GeBiAsTe4 (I-4m2)

This crystal was built from GeBiSbSe4 (I-4m2; itself made from GeSb2Te4 by substitution) by replacing Se by Te, then replacing Sb by As.

How was it computed?
We optimised the atoms and lattice with plane-wave PBEsol in Quantum ESPRESSO, keeping the symmetry. For comparison we relaxed it with the machine-learned potential PET-OMAD-S.

Computing times, on virtual CPUs of a shared server
Method | k-points | One run
PBEsol (Quantum ESPRESSO) | 9×9×9 | 5.2 min on 16 CPUs
revTPSS (VASP) | 9×9×9 | not given
PET-OMAD-S | n/a | under 1 s on 1 CPU
One run is the wall time to compute the 7-atom cell from scratch, at fixed geometry with those k-points, plus any analysis of its bands, orbitals and charges, which differs between methods.

A machine-learned potential finds that this structure, once disturbed, distorts and gains at least 63 meV per atom. The density of states is a broadened average over interpolated bands, and can be 20% or more from the value at the Fermi level itself. The orbitals' densities at the program's own Fermi level add up to more than the PBEsol density of states. Two such values in three are over 10% too low, and some by half.

What does the calculation predict?
Method | Formation energy (eV/atom) | Volume per atom (Å³) | Density of states at E_F (states/eV per atom) | Highest phonon at Γ (cm⁻¹)
PBEsol | 0.033 | 29.55 | 0.32 | n/a
PET-OMAD-S | 0.028 | 29.52 | n/a | 130

It has no band gap in PBEsol, and the states at the Fermi level are mainly Te p.

What is known of its stability?
At 0 K, local-orbital PBEsol in the program SIESTA finds it unstable, with imaginary vibration at the zone centre (down to 112i cm⁻¹). In PBEsol it is unstable against its elements.

Where are the atoms?
{"space_group": "I-4m2 (No. 119)", "abc_angstrom": [5.967, 5.967, 11.621], "angles": [90, 90, 90], "sites": [["Ge", "2a", 0, 0, 0], ["Te", "4f", 0, 0.5, 0.0171], ["Te", "4e", 0, 0, 0.2531], ["As", "2b", 0, 0, 0.5], ["Bi", "2d", 0.5, 0, 0.25]]}